Relaxed structures: BiSbSTe2

Sheets with different numbers of (0001) layers were taken from layered BiSbSTe2, stacked as in the bulk. Indices refer to the conventional cell of the ordered crystal (R3m). Each sheet stands free in vacuum, and its atoms and in-plane lattice relaxed.

BiSbSTe2 (R3m), relaxed in PBE+D3(BJ) (Quantum ESPRESSO):
{"group": "R3m", "cell": {"a": 4.212, "c": 28.714}, "sites": [["Bi", "3a", 0, 0, 0.4072], ["S", "3a", 0, 0, 0.7885], ["Sb", "3a", 0, 0, 0.5973], ["Te", "3a", 0, 0, 0.0028], ["Te", "3a", 0, 0, 0.2042]]}

A sheet of BiSbSTe2 (R3m), 2 layers, relaxed in PBE+D3(BJ) (Quantum ESPRESSO):
10
Lattice="4.1908 0 0 -2.0954 3.6293 0 0 0 29.8211" pbc="T T F"
S 0 2.42 6.452
Bi 2.095 1.21 7.778
Te 0 0 9.918
Sb 0 2.42 11.926
Te 2.095 1.21 13.673
S 0 0 16.158
Bi 0 2.42 17.512
Te 2.095 1.21 19.625
Sb 0 0 21.636
Te 0 2.42 23.381
